Relaxed structures: Ga2S2Te

In Ga2S2Te, one Te atom in 8 was replaced by Sb or Bi. All runs used one cell of 40 atoms, in which the atoms and the lattice relaxed.

Ga2S2Te (I41md), relaxed in HSE06:
{"group": "I4_1md", "cell": {"a": 7.162, "c": 10.283}, "sites": [["Ga", "8b", 0, 0.2219, 0.7501], ["S", "8b", 0, 0.2619, 0.9722], ["Te", "4a", 0, 0, 0.3437]]}

Sb substituting for Te in Ga2S2Te (I41md), 1 in 8, spin-polarized, relaxed in HSE06:
{"group": "Fmm2", "cell": {"a": 14.289, "b": 14.351, "c": 20.569}, "sites": [["Ga", "8c", 0, 0.1377, 0.8737], ["Ga", "8c", 0, 0.1391, 0.3753], ["Ga", "8d", 0.1099, 0, 0.0005], ["Ga", "8d", 0.1108, 0, 0.4998], ["Ga", "16e", 0.1388, 0.2479, 0.2508], ["Ga", "16e", 0.2496, 0.1109, 0.6252], ["S", "8c", 0, 0.119, 0.4863], ["S", "8c", 0, 0.1195, 0.9862], ["S", "8d", 0.1305, 0, 0.6108], ["S", "8d", 0.1312, 0, 0.1116], ["S", "16e", 0.1195, 0.2491, 0.3616], ["S", "16e", 0.2478, 0.1309, 0.7363], ["Sb", "4a", 0, 0, 0.7894], ["Te", "4a", 0, 0, 0.2973], ["Te", "8b", 0.25, 0.25, 0.0473], ["Te", "8c", 0, 0.2464, 0.1722], ["Te", "8d", 0.2492, 0, 0.9221]]}

Sb substituting for Te in Ga2S2Te (I41md), 1 in 8, spin-polarized, relaxed in PBEsol:
{"group": "Fmm2", "cell": {"a": 14.085, "b": 14.15, "c": 20.204}, "sites": [["Ga", "8c", 0, 0.1364, 0.8731], ["Ga", "8c", 0, 0.139, 0.3754], ["Ga", "8d", 0.1103, 0, 0.0003], ["Ga", "8d", 0.1111, 0, 0.4998], ["Ga", "16e", 0.1385, 0.2476, 0.2509], ["Ga", "16e", 0.2495, 0.1113, 0.6252], ["S", "8c", 0, 0.1217, 0.4882], ["S", "8c", 0, 0.1221, 0.9875], ["S", "8d", 0.1277, 0, 0.6126], ["S", "8d", 0.1287, 0, 0.1133], ["S", "16e", 0.122, 0.2494, 0.3634], ["S", "16e", 0.2473, 0.1283, 0.7381], ["Sb", "4a", 0, 0, 0.7852], ["Te", "4a", 0, 0, 0.2942], ["Te", "8b", 0.25, 0.25, 0.0441], ["Te", "8c", 0, 0.2456, 0.1689], ["Te", "8d", 0.2493, 0, 0.9187]]}

Sb substituting for Te in Ga2S2Te (I41md), 1 in 8, spin-polarized, relaxed in r2SCAN:
{"group": "Fmm2", "cell": {"a": 14.239, "b": 14.307, "c": 20.464}, "sites": [["Ga", "8c", 0, 0.1376, 0.8738], ["Ga", "8c", 0, 0.1392, 0.3753], ["Ga", "8d", 0.1099, 0, 0.0006], ["Ga", "8d", 0.1108, 0, 0.4997], ["Ga", "16e", 0.1388, 0.2477, 0.2508], ["Ga", "16e", 0.2495, 0.1109, 0.6252], ["S", "8c", 0, 0.1197, 0.4867], ["S", "8c", 0, 0.1203, 0.9867], ["S", "8d", 0.1297, 0, 0.6111], ["S", "8d", 0.1305, 0, 0.1121], ["S", "16e", 0.1202, 0.2491, 0.362], ["S", "16e", 0.2475, 0.1302, 0.7367], ["Sb", "4a", 0, 0, 0.7889], ["Te", "4a", 0, 0, 0.2964], ["Te", "8b", 0.25, 0.25, 0.0464], ["Te", "8c", 0, 0.2456, 0.1712], ["Te", "8d", 0.2491, 0, 0.9212]]}

Sb substituting for Te in Ga2S2Te (I41md), 1 in 8, spin-polarized, relaxed in r2SCAN+D3(BJ):
{"group": "Fmm2", "cell": {"a": 14.116, "b": 14.186, "c": 20.258}, "sites": [["Ga", "8c", 0, 0.1373, 0.8738], ["Ga", "8c", 0, 0.139, 0.3753], ["Ga", "8d", 0.11, 0, 0.0005], ["Ga", "8d", 0.111, 0, 0.4997], ["Ga", "16e", 0.1387, 0.2477, 0.2508], ["Ga", "16e", 0.2495, 0.1111, 0.6252], ["S", "8c", 0, 0.1209, 0.4875], ["S", "8c", 0, 0.1215, 0.9874], ["S", "8d", 0.1286, 0, 0.6118], ["S", "8d", 0.1294, 0, 0.1128], ["S", "16e", 0.1213, 0.2492, 0.3628], ["S", "16e", 0.2475, 0.129, 0.7375], ["Sb", "4a", 0, 0, 0.7873], ["Te", "4a", 0, 0, 0.295], ["Te", "8b", 0.25, 0.25, 0.0449], ["Te", "8c", 0, 0.246, 0.1697], ["Te", "8d", 0.2491, 0, 0.9196]]}

Bi substituting for Te in Ga2S2Te (I41md), 1 in 8, spin-polarized, relaxed in HSE06:
{"group": "Fmm2", "cell": {"a": 14.297, "b": 14.387, "c": 20.54}, "sites": [["Bi", "4a", 0, 0, 0.7831], ["Ga", "8c", 0, 0.1383, 0.8728], ["Ga", "8c", 0, 0.1387, 0.3755], ["Ga", "8d", 0.1097, 0, 0.0002], ["Ga", "8d", 0.1108, 0, 0.4998], ["Ga", "16e", 0.139, 0.2474, 0.2515], ["Ga", "16e", 0.2499, 0.111, 0.6253], ["S", "8c", 0, 0.1187, 0.4867], ["S", "8c", 0, 0.1192, 0.9858], ["S", "8d", 0.131, 0, 0.611], ["S", "8d", 0.1312, 0, 0.1116], ["S", "16e", 0.1197, 0.2479, 0.3622], ["S", "16e", 0.2475, 0.1311, 0.7365], ["Te", "4a", 0, 0, 0.2973], ["Te", "8b", 0.25, 0.25, 0.0474], ["Te", "8c", 0, 0.2479, 0.1727], ["Te", "8d", 0.2493, 0, 0.922]]}

Bi substituting for Te in Ga2S2Te (I41md), 1 in 8, spin-polarized, relaxed in PBEsol:
{"group": "Fmm2", "cell": {"a": 14.096, "b": 14.184, "c": 20.171}, "sites": [["Bi", "4a", 0, 0, 0.7784], ["Ga", "8c", 0, 0.1369, 0.8721], ["Ga", "8c", 0, 0.1388, 0.3757], ["Ga", "8d", 0.11, 0, 0], ["Ga", "8d", 0.111, 0, 0.4998], ["Ga", "16e", 0.1387, 0.2471, 0.2516], ["Ga", "16e", 0.2499, 0.1113, 0.6254], ["S", "8c", 0, 0.1214, 0.4887], ["S", "8c", 0, 0.1218, 0.987], ["S", "8d", 0.1283, 0, 0.6129], ["S", "8d", 0.1287, 0, 0.1133], ["S", "16e", 0.1222, 0.2483, 0.3641], ["S", "16e", 0.2469, 0.1284, 0.7384], ["Te", "4a", 0, 0, 0.2944], ["Te", "8b", 0.25, 0.25, 0.0442], ["Te", "8c", 0, 0.2469, 0.1694], ["Te", "8d", 0.2496, 0, 0.9186]]}

Bi substituting for Te in Ga2S2Te (I41md), 1 in 8, spin-polarized, relaxed in r2SCAN:
{"group": "Fmm2", "cell": {"a": 14.249, "b": 14.344, "c": 20.436}, "sites": [["Bi", "4a", 0, 0, 0.7824], ["Ga", "8c", 0, 0.1382, 0.8729], ["Ga", "8c", 0, 0.1388, 0.3755], ["Ga", "8d", 0.1096, 0, 0.0002], ["Ga", "8d", 0.1108, 0, 0.4997], ["Ga", "16e", 0.1391, 0.2472, 0.2515], ["Ga", "16e", 0.2499, 0.1109, 0.6253], ["S", "8c", 0, 0.1194, 0.4871], ["S", "8c", 0, 0.12, 0.9863], ["S", "8d", 0.1302, 0, 0.6113], ["S", "8d", 0.1305, 0, 0.1121], ["S", "16e", 0.1204, 0.2478, 0.3626], ["S", "16e", 0.2473, 0.1304, 0.737], ["Te", "4a", 0, 0, 0.2965], ["Te", "8b", 0.25, 0.25, 0.0466], ["Te", "8c", 0, 0.2473, 0.1718], ["Te", "8d", 0.2492, 0, 0.9212]]}

Bi substituting for Te in Ga2S2Te (I41md), 1 in 8, spin-polarized, relaxed in r2SCAN+D3(BJ):
{"group": "Fmm2", "cell": {"a": 14.125, "b": 14.222, "c": 20.234}, "sites": [["Bi", "4a", 0, 0, 0.781], ["Ga", "8c", 0, 0.138, 0.873], ["Ga", "8c", 0, 0.1387, 0.3755], ["Ga", "8d", 0.1098, 0, 0.0003], ["Ga", "8d", 0.111, 0, 0.4996], ["Ga", "16e", 0.1388, 0.247, 0.2515], ["Ga", "16e", 0.2499, 0.1111, 0.6253], ["S", "8c", 0, 0.1205, 0.4878], ["S", "8c", 0, 0.1212, 0.9871], ["S", "8d", 0.1291, 0, 0.6119], ["S", "8d", 0.1294, 0, 0.1129], ["S", "16e", 0.1215, 0.2479, 0.3634], ["S", "16e", 0.247, 0.1293, 0.7377], ["Te", "4a", 0, 0, 0.295], ["Te", "8b", 0.25, 0.25, 0.0451], ["Te", "8c", 0, 0.2465, 0.1702], ["Te", "8d", 0.2491, 0, 0.9196]]}
